Relaxed structures: Sc2InGaO6

One point defect at a time was put into Sc2InGaO6: Ga-on-Sc antisite (site 1 of 2); O interstitial. The perfect cell has 40 atoms. Its lattice was held, and the atoms relaxed.

A neutral Ga-on-Sc antisite (site 1 of 2) in Sc2InGaO6 (R3), 40-atom cell, relaxed in PBEsol (Quantum ESPRESSO):
{"group": "R3", "cell": {"a": 10.558, "c": 14.127}, "sites": [["Ga", "3a", 0, 0, 0.6485], ["Ga", "3a", 0, 0, 0.8561], ["Ga", "9b", 0.0025, 0.5004, 0.6454], ["In", "3a", 0, 0, 0.1399], ["In", "9b", 0.168, 0.8315, 0.474], ["O", "9b", 0.0048, 0.6464, 0.7464], ["O", "9b", 0.008, 0.146, 0.7514], ["O", "9b", 0.0137, 0.3386, 0.5867], ["O", "9b", 0.0149, 0.8398, 0.5866], ["O", "9b", 0.0199, 0.1917, 0.0816], ["O", "9b", 0.1612, 0.1524, 0.2518], ["O", "9b", 0.1678, 0.6745, 0.5843], ["O", "9b", 0.1701, 0.4807, 0.0815], ["Sc", "3a", 0, 0, 0.3539], ["Sc", "9b", 0.1665, 0.3338, 0.6872], ["Sc", "9b", 0.167, 0.8329, 0.1903]]}

A neutral O interstitial in Sc2InGaO6 (R3), 40-atom cell, relaxed in PBEsol (Quantum ESPRESSO):
41
Lattice="-5.279 3.0478 -4.7089 0 6.0956 4.7089 5.279 3.0478 -4.7089" pbc="T T T"
In 0.013 6.074 -7.465
O -0.884 4.755 -5.946
O 1.61 6.042 -5.757
O -0.773 7.554 -5.845
Ga -2.664 4.619 -5.089
Ga 2.633 4.561 -4.981
Ga -0.059 9.147 -4.976
Sc -0.021 6.07 -4.407
O -1.5 3.241 -4.135
O 3.344 3.23 -3.556
O -4.134 4.59 -3.559
O -1.872 5.788 -3.566
O 0.689 7.787 -3.554
O -1.572 9.179 -3.569
O 0.75 10.399 -3.594
O 1.11 4.616 -3.534
O 3.43 5.885 -3.541
O -2.289 2.795 -2.937
In -2.655 7.582 -2.785
In 2.598 7.634 -2.726
In 0.068 3.03 -2.632
Sc 2.661 4.608 -2.02
Sc -0.042 9.121 -2.013
Sc -2.699 4.603 -1.921
O -1.029 7.443 -1.26
O -0.783 4.446 -1.153
O -3.597 6.248 -1.155
O 4.228 7.552 -1.154
O -3.435 9.085 -1.172
O -0.827 1.596 -1.056
O 1.647 3.032 -1.116
O 1.735 6.229 -1.135
O 1.838 9.086 -1.146
Ga -0.024 6.06 -0.31
Sc -2.666 7.585 0.218
Sc -0.018 3.014 0.339
Sc 2.602 7.626 0.288
O 0.71 4.738 1.135
O -1.539 6.102 1.091
O 0.769 7.391 1.152
Sc -0.026 6.068 2.682
